Relaxed structures: Hg3Zn2SeTe4

In Hg3Zn2SeTe4, every Hg atom was replaced by Be, Mg or Pb. Each began in the structure of Hg3Zn2SeTe4, and the atoms and the lattice relaxed within its symmetry.

Hg3Zn2SeTe4 (R3m), relaxed in r2SCAN (our DFT code):
{"group": "R3m", "cell": {"a": 4.453, "c": 54.93}, "sites": [["Hg", "3a", 0, 0, 0.3977], ["Hg", "3a", 0, 0, 0.6033], ["Hg", "3a", 0, 0, 0.8025], ["Se", "3a", 0, 0, 0.6518], ["Te", "3a", 0, 0, 0.0442], ["Te", "3a", 0, 0, 0.2498], ["Te", "3a", 0, 0, 0.4487], ["Te", "3a", 0, 0, 0.8538], ["Zn", "3a", 0, 0, 0.2018], ["Zn", "3a", 0, 0, 0.9962]]}

Hg3Zn2SeTe4 (R3m), relaxed in HSE06 (our DFT code):
{"group": "R3m", "cell": {"a": 4.466, "c": 54.849}, "sites": [["Hg", "3a", 0, 0, 0.3978], ["Hg", "3a", 0, 0, 0.6032], ["Hg", "3a", 0, 0, 0.8021], ["Se", "3a", 0, 0, 0.6517], ["Te", "3a", 0, 0, 0.0448], ["Te", "3a", 0, 0, 0.2501], ["Te", "3a", 0, 0, 0.4489], ["Te", "3a", 0, 0, 0.8534], ["Zn", "3a", 0, 0, 0.2017], ["Zn", "3a", 0, 0, 0.9964]]}

Hg3Zn2SeTe4 (R3m), relaxed in optB88-vdW (SIESTA):
{"group": "R3m", "cell": {"a": 4.466, "c": 54.848}, "sites": [["Hg", "3a", 0, 0, 0.1978], ["Hg", "3a", 0, 0, 0.3967], ["Hg", "3a", 0, 0, 0.6024], ["Se", "3a", 0, 0, 0.348], ["Te", "3a", 0, 0, 0.1465], ["Te", "3a", 0, 0, 0.5512], ["Te", "3a", 0, 0, 0.7499], ["Te", "3a", 0, 0, 0.9555], ["Zn", "3a", 0, 0, 0.0039], ["Zn", "3a", 0, 0, 0.7981]]}

Be3Zn2SeTe4 (R3m), relaxed in HSE06 (our DFT code):
{"group": "R3m", "cell": {"a": 4.064, "c": 49.856}, "sites": [["Be", "3a", 0, 0, 0.4001], ["Be", "3a", 0, 0, 0.6035], ["Be", "3a", 0, 0, 0.798], ["Se", "3a", 0, 0, 0.648], ["Te", "3a", 0, 0, 0.051], ["Te", "3a", 0, 0, 0.2543], ["Te", "3a", 0, 0, 0.449], ["Te", "3a", 0, 0, 0.8467], ["Zn", "3a", 0, 0, 0.2015], ["Zn", "3a", 0, 0, 0.9978]]}

Mg3Zn2SeTe4 (R3m), relaxed in PBEsol (our DFT code) (doubtful: two programs disagree under PBEsol):
{"group": "R3m", "cell": {"a": 4.364, "c": 54.222}, "sites": [["Mg", "3a", 0, 0, 0.3975], ["Mg", "3a", 0, 0, 0.6036], ["Mg", "3a", 0, 0, 0.8019], ["Se", "3a", 0, 0, 0.6511], ["Te", "3a", 0, 0, 0.0446], ["Te", "3a", 0, 0, 0.2506], ["Te", "3a", 0, 0, 0.4487], ["Te", "3a", 0, 0, 0.8533], ["Zn", "3a", 0, 0, 0.2023], ["Zn", "3a", 0, 0, 0.9963]]}

Mg3Zn2SeTe4 (R3m), relaxed in HSE06 (our DFT code):
{"group": "R3m", "cell": {"a": 4.405, "c": 54.439}, "sites": [["Mg", "3a", 0, 0, 0.3976], ["Mg", "3a", 0, 0, 0.6035], ["Mg", "3a", 0, 0, 0.8015], ["Se", "3a", 0, 0, 0.6508], ["Te", "3a", 0, 0, 0.0452], ["Te", "3a", 0, 0, 0.251], ["Te", "3a", 0, 0, 0.4488], ["Te", "3a", 0, 0, 0.8528], ["Zn", "3a", 0, 0, 0.2022], ["Zn", "3a", 0, 0, 0.9965]]}

Pb3Zn2SeTe4 (R3m), unstable to distortion according to a learned potential, relaxed in r2SCAN (our DFT code):
{"group": "R3m", "cell": {"a": 4.285, "c": 69.353}, "sites": [["Pb", "3a", 0, 0, 0.1941], ["Pb", "3a", 0, 0, 0.3966], ["Pb", "3a", 0, 0, 0.6054], ["Se", "3a", 0, 0, 0.3446], ["Te", "3a", 0, 0, 0.1398], ["Te", "3a", 0, 0, 0.5523], ["Te", "3a", 0, 0, 0.7546], ["Te", "3a", 0, 0, 0.9633], ["Zn", "3a", 0, 0, 0.0042], ["Zn", "3a", 0, 0, 0.7952]]}

Pb3Zn2SeTe4 (R3m), unstable to distortion according to a learned potential, relaxed in PBEsol (our DFT code):
{"group": "R3m", "cell": {"a": 4.254, "c": 67.413}, "sites": [["Pb", "3a", 0, 0, 0.1938], ["Pb", "3a", 0, 0, 0.396], ["Pb", "3a", 0, 0, 0.6045], ["Se", "3a", 0, 0, 0.345], ["Te", "3a", 0, 0, 0.1407], ["Te", "3a", 0, 0, 0.5527], ["Te", "3a", 0, 0, 0.7548], ["Te", "3a", 0, 0, 0.9631], ["Zn", "3a", 0, 0, 0.004], ["Zn", "3a", 0, 0, 0.7954]]}

Pb3Zn2SeTe4 (R3m), unstable to distortion according to a learned potential, relaxed in HSE06 (our DFT code):
{"group": "R3m", "cell": {"a": 4.302, "c": 69.652}, "sites": [["Pb", "3a", 0, 0, 0.3946], ["Pb", "3a", 0, 0, 0.6031], ["Pb", "3a", 0, 0, 0.8056], ["Se", "3a", 0, 0, 0.6555], ["Te", "3a", 0, 0, 0.0371], ["Te", "3a", 0, 0, 0.2456], ["Te", "3a", 0, 0, 0.4479], ["Te", "3a", 0, 0, 0.8601], ["Zn", "3a", 0, 0, 0.2046], ["Zn", "3a", 0, 0, 0.9959]]}

Pb3Zn2SeTe4 (R3m), unstable to distortion according to a learned potential, relaxed in optB88-vdW (SIESTA):
{"group": "R3m", "cell": {"a": 4.344, "c": 67.181}, "sites": [["Pb", "3a", 0, 0, 0.3958], ["Pb", "3a", 0, 0, 0.6048], ["Pb", "3a", 0, 0, 0.8068], ["Se", "3a", 0, 0, 0.6546], ["Te", "3a", 0, 0, 0.0366], ["Te", "3a", 0, 0, 0.2456], ["Te", "3a", 0, 0, 0.4472], ["Te", "3a", 0, 0, 0.8591], ["Zn", "3a", 0, 0, 0.2044], ["Zn", "3a", 0, 0, 0.995]]}

Pb3Zn2SeTe4 (R3m), held on the lattice of Hg3Zn2SeTe4, relaxed in r2SCAN (our DFT code):
{"group": "R3m", "cell": {"a": 4.454, "c": 54.919}, "sites": [["Pb", "3a", 0, 0, 0.396], ["Pb", "3a", 0, 0, 0.6043], ["Pb", "3a", 0, 0, 0.8103], ["Se", "3a", 0, 0, 0.6577], ["Te", "3a", 0, 0, 0.0365], ["Te", "3a", 0, 0, 0.2445], ["Te", "3a", 0, 0, 0.4505], ["Te", "3a", 0, 0, 0.8661], ["Zn", "3a", 0, 0, 0.1948], ["Zn", "3a", 0, 0, 0.9893]]}

Pb3Zn2SeTe4 (R3m), held on the lattice of Hg3Zn2SeTe4, relaxed in PBEsol (our DFT code):
{"group": "R3m", "cell": {"a": 4.42, "c": 54.387}, "sites": [["Pb", "3a", 0, 0, 0.3964], ["Pb", "3a", 0, 0, 0.6045], ["Pb", "3a", 0, 0, 0.8123], ["Se", "3a", 0, 0, 0.6585], ["Te", "3a", 0, 0, 0.0361], ["Te", "3a", 0, 0, 0.2436], ["Te", "3a", 0, 0, 0.4512], ["Te", "3a", 0, 0, 0.8689], ["Zn", "3a", 0, 0, 0.1906], ["Zn", "3a", 0, 0, 0.9879]]}

Pb3Zn2SeTe4 (R3m), held on the lattice of Hg3Zn2SeTe4, relaxed in HSE06 (our DFT code):
{"group": "R3m", "cell": {"a": 4.468, "c": 54.827}, "sites": [["Pb", "3a", 0, 0, 0.3959], ["Pb", "3a", 0, 0, 0.604], ["Pb", "3a", 0, 0, 0.8102], ["Se", "3a", 0, 0, 0.6577], ["Te", "3a", 0, 0, 0.0368], ["Te", "3a", 0, 0, 0.2444], ["Te", "3a", 0, 0, 0.4507], ["Te", "3a", 0, 0, 0.8663], ["Zn", "3a", 0, 0, 0.1946], ["Zn", "3a", 0, 0, 0.9895]]}
